Relaxed structures: HfTaCr4N6

One point defect at a time was put into HfTaCr4N6: Cr-on-Ta antisite; Hf-on-Ta antisite. The perfect cell has 48 atoms. Its lattice was held, and the atoms relaxed.

HfTaCr4N6 (P3m1), spin-polarized, not the ground state, relaxed in PBE:
{"group": "P3m1", "cell": {"a": 2.941, "c": 15.614}, "sites": [["Cr", "1a", 0, 0, 0.1467], ["Cr", "1a", 0, 0, 0.6848], ["Cr", "1a", 0, 0, 0.8375], ["Cr", "1a", 0, 0, 0.9939], ["Hf", "1a", 0, 0, 0.5105], ["N", "1b", "1/3", "2/3", 0.0749], ["N", "1b", "1/3", "2/3", 0.4119], ["N", "1b", "1/3", "2/3", 0.7628], ["N", "1c", "2/3", "1/3", 0.2301], ["N", "1c", "2/3", "1/3", 0.6076], ["N", "1c", "2/3", "1/3", 0.9188], ["Ta", "1a", 0, 0, 0.3204]]}

A neutral Cr-on-Ta antisite in HfTaCr4N6 (P3m1), 48-atom cell, spin-polarized, not the ground state, relaxed in PBE:
{"group": "P3m1", "cell": {"a": 5.883, "c": 15.614}, "sites": [["Cr", "1b", "1/3", "2/3", 0.0025], ["Cr", "1b", "1/3", "2/3", 0.1627], ["Cr", "1b", "1/3", "2/3", 0.3163], ["Cr", "1b", "1/3", "2/3", 0.6793], ["Cr", "1b", "1/3", "2/3", 0.8471], ["Cr", "3d", 0.3319, 0.1659, 0.0065], ["Cr", "3d", 0.333, 0.1665, 0.1635], ["Cr", "3d", 0.3333, 0.1667, 0.3169], ["Cr", "3d", 0.3378, 0.1689, 0.8528], ["Hf", "1b", "1/3", "2/3", 0.4947], ["Hf", "3d", 0.3336, 0.1668, 0.4913], ["N", "1a", 0, 0, 0.2374], ["N", "1a", 0, 0, 0.5897], ["N", "1a", 0, 0, 0.9213], ["N", "1c", "2/3", "1/3", 0.0802], ["N", "1c", "2/3", "1/3", 0.3937], ["N", "1c", "2/3", "1/3", 0.7671], ["N", "3d", 0.0007, 0.5004, 0.9231], ["N", "3d", 0.0016, 0.5008, 0.5914], ["N", "3d", 0.1667, 0.3334, 0.0802], ["N", "3d", 0.1673, 0.3345, 0.3941], ["N", "3d", 0.1691, 0.3383, 0.7654], ["N", "3d", 0.5, 0.0001, 0.2373], ["Ta", "3d", 0.3318, 0.1659, 0.6802]]}

A neutral Hf-on-Ta antisite in HfTaCr4N6 (P3m1), 48-atom cell, spin-polarized, not the ground state, relaxed in PBE:
{"group": "P3m1", "cell": {"a": 5.883, "c": 15.614}, "sites": [["Cr", "1a", 0, 0, 0.0062], ["Cr", "1a", 0, 0, 0.1624], ["Cr", "1a", 0, 0, 0.3154], ["Cr", "1a", 0, 0, 0.8535], ["Cr", "3d", 0.5, 0, 0.1622], ["Cr", "3d", 0.5, 0, 0.0059], ["Cr", "3d", 0.5, 0.0001, 0.3151], ["Cr", "3d", 0.5005, 0.001, 0.8529], ["Hf", "1a", 0, 0, 0.4892], ["Hf", "1a", 0, 0, 0.6793], ["Hf", "3d", 0.0006, 0.5003, 0.4894], ["N", "1b", "1/3", "2/3", 0.0817], ["N", "1b", "1/3", "2/3", 0.3925], ["N", "1b", "1/3", "2/3", 0.7705], ["N", "1c", "2/3", "1/3", 0.2375], ["N", "1c", "2/3", "1/3", 0.5881], ["N", "1c", "2/3", "1/3", 0.9261], ["N", "3d", 0.1666, 0.3331, 0.9254], ["N", "3d", 0.1667, 0.3334, 0.2372], ["N", "3d", 0.1689, 0.3379, 0.587], ["N", "3d", 0.333, 0.1665, 0.3925], ["N", "3d", 0.3332, 0.1666, 0.0814], ["N", "3d", 0.3378, 0.1689, 0.7706], ["Ta", "3d", 0.0014, 0.5007, 0.6795]]}
